Relaxed structures: W3MoCu2Al10

In W3MoCu2Al10, one Al atom in 20 (next to 6 Al, 2 Cu, 1 Mo and 3 W) was replaced by Zn, Ge or Pb. All runs used one cell of 32 atoms, in which the atoms and the lattice relaxed.

W3MoCu2Al10 (P4/mmm), relaxed in HSE06:
{"group": "P4/mmm", "cell": {"a": 5.313, "c": 8.22}, "sites": [["Al", "2f", 0, 0.5, 0], ["Al", "8r", 0.2499, 0.2499, 0.2621], ["Cu", "1b", 0, 0, 0.5], ["Cu", "1d", 0.5, 0.5, 0.5], ["Mo", "1c", 0.5, 0.5, 0], ["W", "1a", 0, 0, 0], ["W", "2e", 0, 0.5, 0.5]]}

Zn substituting for Al (next to 6 Al, 2 Cu, 1 Mo and 3 W) in W3MoCu2Al10 (P4/mmm), 1 in 20, relaxed in r2SCAN:
32
Lattice="-5.2871 -5.2871 0 5.3044 -5.3044 -0.0003 -0.0089 5.296 8.2449" pbc="T T T"
Al 0.007 -7.95 0.009
Al -2.624 -5.276 0.036
Al 2.663 -5.294 0.009
Al -0.011 -2.663 0.036
Mo 2.647 -2.647 -0.001
W 0.006 -0.006 0
Al 1.335 -6.622 2.14
Zn -1.318 -3.969 2.12
Al -1.304 -6.578 2.154
Al -3.928 -3.958 2.154
Al 1.291 -3.983 2.154
Al 3.978 -3.978 2.153
Al -1.329 -1.359 2.154
Al 1.326 -1.326 2.158
W 0.017 -7.94 4.12
Cu -0.001 -5.286 4.112
W 2.653 -5.304 4.12
Cu -2.633 -2.654 4.11
Cu 2.656 -2.656 4.108
W 0.014 -2.639 4.138
Cu -0.004 0.004 4.108
W 2.639 -0.014 4.138
Al -1.317 -3.97 6.085
Al 1.332 -3.971 6.094
Al -3.97 -1.317 6.099
Al -1.319 -1.32 6.094
Al 1.326 -1.326 6.099
Al 3.971 -1.332 6.094
Al -1.326 1.326 6.096
Al 1.32 1.319 6.094
Mo 2.633 -2.633 8.218
W 0.018 -0.018 8.218

Zn substituting for Al (next to 6 Al, 2 Cu, 1 Mo and 3 W) in W3MoCu2Al10 (P4/mmm), 1 in 20, relaxed in PBEsol:
32
Lattice="-5.2734 -5.2734 0 5.292 -5.292 -0.0002 -0.0095 5.2829 8.243" pbc="T T T"
Al 0.007 -7.931 0.01
Al -2.616 -5.261 0.038
Al 2.657 -5.28 0.01
Al -0.012 -2.658 0.038
Mo 2.639 -2.639 0
W 0.007 -0.007 0.001
Al 1.332 -6.606 2.141
Zn -1.315 -3.959 2.12
Al -1.3 -6.56 2.156
Al 1.287 -3.973 2.156
Al 3.969 -3.969 2.155
Al -3.916 -3.947 2.156
Al -1.326 -1.357 2.156
Al 1.324 -1.324 2.159
Cu -0.001 -5.272 4.106
W -5.274 -2.628 4.12
Cu -2.626 -2.648 4.104
W 0.013 -2.633 4.137
Cu 2.65 -2.65 4.106
W -2.645 0.001 4.12
Cu -0.004 0.004 4.105
W 2.633 -0.013 4.137
Al -1.313 -3.96 6.083
Al 1.329 -3.962 6.092
Al -3.96 -1.313 6.097
Al -1.316 -1.317 6.092
Al 1.323 -1.323 6.096
Al 3.962 -1.329 6.092
Al -1.323 1.323 6.093
Al 1.317 1.316 6.092
Mo 2.626 -2.626 8.217
W 0.019 -0.019 8.216

Zn substituting for Al (next to 6 Al, 2 Cu, 1 Mo and 3 W) in W3MoCu2Al10 (P4/mmm), 1 in 20, relaxed in HSE06:
32
Lattice="-5.2892 -5.2892 0 5.3038 -5.3038 -0.0005 -0.0077 5.2969 8.2625" pbc="T T T"
Al 0.005 -7.951 0.006
Al -2.626 -5.278 0.036
Al 2.661 -5.294 0.006
Al -0.011 -2.663 0.036
Mo 2.647 -2.647 -0.001
W 0.005 -0.005 0
Al 1.333 -6.623 2.148
Zn -1.32 -3.969 2.132
Al -1.307 -6.583 2.164
Al -3.934 -3.961 2.165
Al 1.294 -3.982 2.164
Al 3.977 -3.977 2.162
Al -1.328 -1.355 2.165
Al 1.326 -1.326 2.169
W 0.015 -7.94 4.129
Cu -0.004 -5.285 4.117
W 2.651 -5.304 4.129
Cu -2.633 -2.656 4.115
Cu 2.658 -2.658 4.12
Cu -0.006 0.006 4.12
W 0.016 -2.636 4.15
W 2.636 -0.016 4.15
Al -1.318 -3.971 6.09
Al 1.331 -3.971 6.103
Al -3.971 -1.318 6.107
Al -1.319 -1.32 6.103
Al 1.325 -1.325 6.108
Al 3.971 -1.331 6.103
Al -1.326 1.326 6.105
Al 1.32 1.319 6.103
Mo 2.632 -2.632 8.234
W 0.018 -0.018 8.233

Ge substituting for Al (next to 6 Al, 2 Cu, 1 Mo and 3 W) in W3MoCu2Al10 (P4/mmm), 1 in 20, relaxed in r2SCAN:
32
Lattice="-5.309 -5.309 0 5.3308 -5.3308 0 -0.0109 5.3199 8.1845" pbc="T T T"
W -0.012 -5.297 0.003
Mo -2.625 -2.684 0.005
Mo 2.659 -2.659 0.002
W 0.003 -0.003 0.002
Al -1.319 -6.652 2.132
Al 1.342 -6.651 2.135
Al -3.988 -3.985 2.131
Ge -1.324 -3.985 2.111
Al 1.343 -3.99 2.132
Al 3.998 -3.998 2.128
Al -1.324 -1.321 2.131
Al 1.332 -1.332 2.141
W -2.612 -5.277 4.066
W 2.677 -5.319 4.076
W -0.032 -2.697 4.066
W 5.319 -2.677 4.076
Cu 2.646 -2.646 4.122
Cu 0.02 -0.02 4.121
Cu 0.045 -5.354 4.224
Cu -2.689 -2.62 4.224
Al 1.34 -3.981 6.041
Al -3.988 -1.321 6.047
Al -1.315 -1.325 6.04
Al 1.332 -1.332 6.03
Al 3.981 -1.34 6.041
Al -1.332 1.332 6.03
Al 1.325 1.315 6.04
Al -1.321 -3.988 6.075
Al -2.676 -0.011 8.113
Al 0.011 2.676 8.113
Al 0.019 -2.647 8.177
Al 2.647 -0.019 8.177

Ge substituting for Al (next to 6 Al, 2 Cu, 1 Mo and 3 W) in W3MoCu2Al10 (P4/mmm), 1 in 20, relaxed in PBEsol:
32
Lattice="-5.2946 -5.2946 0 5.3191 -5.3191 0 -0.0122 5.3069 8.1838" pbc="T T T"
W -0.014 -5.281 0.002
Mo -2.614 -2.681 0.005
Mo 2.656 -2.656 0.002
W 0.001 -0.001 0.002
Al -1.313 -6.635 2.133
Al 1.341 -6.635 2.135
Al -3.978 -3.974 2.132
Ge -1.32 -3.975 2.11
Al 1.341 -3.982 2.133
Al 3.989 -3.989 2.126
Al -1.321 -1.317 2.132
Al 1.33 -1.33 2.145
W -2.6 -5.258 4.066
W 2.674 -5.304 4.075
W -0.036 -2.695 4.066
W 5.304 -2.674 4.075
Cu 2.637 -2.637 4.122
Cu 0.023 -0.023 4.12
Cu 0.049 -5.344 4.213
Cu -2.686 -2.609 4.213
Al 1.338 -3.973 6.039
Al -3.978 -1.317 6.046
Al -1.313 -1.322 6.039
Al 1.329 -1.329 6.026
Al 3.973 -1.338 6.039
Al -1.329 1.329 6.031
Al 1.322 1.313 6.039
Al -1.317 -3.977 6.075
Al -2.671 -0.013 8.125
Al 0.013 2.671 8.125
Al 0.023 -2.638 8.175
Al 2.638 -0.023 8.175

Ge substituting for Al (next to 6 Al, 2 Cu, 1 Mo and 3 W) in W3MoCu2Al10 (P4/mmm), 1 in 20, relaxed in HSE06:
32
Lattice="-5.3111 -5.3111 0 5.3278 -5.3278 0.0001 -0.0082 5.3194 8.1935" pbc="T T T"
W -0.013 -5.298 0.006
Mo -2.629 -2.682 0.008
Mo 2.657 -2.657 0.003
W 0.003 -0.003 0.003
Al -1.322 -6.654 2.141
Al 1.339 -6.65 2.147
Al -3.991 -3.986 2.14
Ge -1.326 -3.985 2.123
Al 1.343 -3.99 2.141
Al 3.996 -3.996 2.139
Al -1.325 -1.32 2.14
Al 1.332 -1.332 2.147
W -2.617 -5.281 4.074
W 2.675 -5.317 4.084
W -0.03 -2.694 4.074
W 5.317 -2.675 4.084
Cu 2.645 -2.645 4.119
Cu 0.019 -0.019 4.117
Cu 0.039 -5.35 4.198
Cu -2.687 -2.624 4.199
Al 1.337 -3.982 6.043
Al -3.988 -1.323 6.048
Al -1.317 -1.327 6.043
Al 1.331 -1.331 6.034
Al 3.982 -1.337 6.043
Al -1.331 1.331 6.036
Al 1.327 1.317 6.043
Al -1.323 -3.988 6.076
Al -2.675 -0.013 8.134
Al 0.013 2.675 8.134
Al 0.017 -2.648 8.188
Al 2.648 -0.017 8.188

Pb substituting for Al (next to 6 Al, 2 Cu, 1 Mo and 3 W) in W3MoCu2Al10 (P4/mmm), 1 in 20, relaxed in r2SCAN:
32
Lattice="-5.3541 -5.3541 0 5.3569 -5.3569 -0.0016 -0.0026 5.3567 8.2563" pbc="T T T"
W 5.343 -5.343 0.001
Mo 2.699 -2.699 0.004
Pb -1.352 -4.002 2.106
Al 1.344 -1.344 2.14
Al -1.346 -6.775 2.158
Al 1.343 -6.697 2.154
Al -4.115 -4.038 2.161
Al 1.421 -4.008 2.158
Al 4.01 -4.01 2.159
Al -1.316 -1.239 2.161
W 0.002 -8.032 4.122
W 2.678 -5.356 4.122
W 0.027 -2.651 4.137
W 2.651 -0.027 4.137
Cu 2.686 -2.686 4.189
Cu -0.008 0.008 4.191
Cu 0.021 -5.375 4.312
Cu -2.698 -2.656 4.322
Al -1.336 -4.018 6.1
Al 1.338 -3.991 6.092
Al -4.018 -1.336 6.093
Al -1.312 -1.34 6.092
Al 1.338 -1.338 6.107
Al 3.991 -1.338 6.092
Al -1.339 1.339 6.087
Al 1.34 1.312 6.092
Al -2.698 -0.023 8.106
Al 0.023 2.698 8.106
Al -0.001 -2.679 8.226
Mo 2.637 -2.637 8.215
W 0.035 -0.035 8.213
Al 2.679 0.001 8.226

Pb substituting for Al (next to 6 Al, 2 Cu, 1 Mo and 3 W) in W3MoCu2Al10 (P4/mmm), 1 in 20, relaxed in PBEsol:
32
Lattice="-5.3395 -5.3395 0 5.3441 -5.3441 -0.0017 -0.0036 5.3431 8.2534" pbc="T T T"
W 5.329 -5.329 0
Mo 2.696 -2.696 0.003
Pb -1.349 -3.991 2.102
Al 1.342 -1.342 2.136
Al -1.34 -6.756 2.158
Al 1.341 -6.681 2.155
Al -4.104 -4.027 2.162
Al 1.416 -4 2.158
Al 3.999 -3.999 2.16
Al -1.312 -1.235 2.162
W 0.003 -8.011 4.122
W 2.672 -5.343 4.122
W 0.029 -2.644 4.133
W 2.644 -0.029 4.133
Cu 2.681 -2.681 4.187
Cu -0.01 0.01 4.19
Cu 0.02 -5.36 4.3
Cu -2.689 -2.65 4.31
Al -1.332 -4.007 6.093
Al 1.335 -3.981 6.09
Al -4.008 -1.332 6.091
Al -1.309 -1.336 6.089
Al 1.335 -1.335 6.102
Al 3.981 -1.335 6.09
Al -1.337 1.337 6.087
Al 1.336 1.309 6.089
Al -2.691 -0.022 8.116
Al 0.022 2.691 8.116
Al -0.001 -2.673 8.226
Mo 2.626 -2.626 8.211
W 0.038 -0.038 8.209
Al 2.673 0.001 8.226

Pb substituting for Al (next to 6 Al, 2 Cu, 1 Mo and 3 W) in W3MoCu2Al10 (P4/mmm), 1 in 20, relaxed in HSE06:
32
Lattice="-5.3538 -5.3538 0 5.3547 -5.3547 -0.0014 -0.0015 5.3553 8.2628" pbc="T T T"
W 5.341 -5.341 0.005
Mo 2.697 -2.697 0.008
Pb -1.352 -4.002 2.111
Al -1.347 -6.773 2.167
Al 1.342 -6.695 2.163
Al -4.114 -4.038 2.171
Al 1.419 -4.007 2.167
Al 4.008 -4.008 2.167
Al 1.344 -1.344 2.153
Al -1.316 -1.24 2.171
W 0.024 -2.654 4.145
W -2.676 0.002 4.13
W 2.654 -0.024 4.145
W -0.002 2.676 4.13
Cu 2.682 -2.682 4.183
Cu -0.006 0.006 4.185
Cu 0.019 -5.373 4.279
Cu -2.697 -2.657 4.29
Al -1.336 -4.017 6.105
Al 1.337 -3.99 6.094
Al -4.017 -1.336 6.089
Al -1.313 -1.34 6.094
Al 1.338 -1.338 6.109
Al 3.99 -1.337 6.094
Al -1.339 1.339 6.089
Al 1.34 1.313 6.094
Al -2.7 -0.026 8.125
Al 0.026 2.7 8.125
Al 0 -2.677 8.238
Mo 2.64 -2.64 8.223
W 0.032 -0.032 8.222
Al 2.677 0 8.238
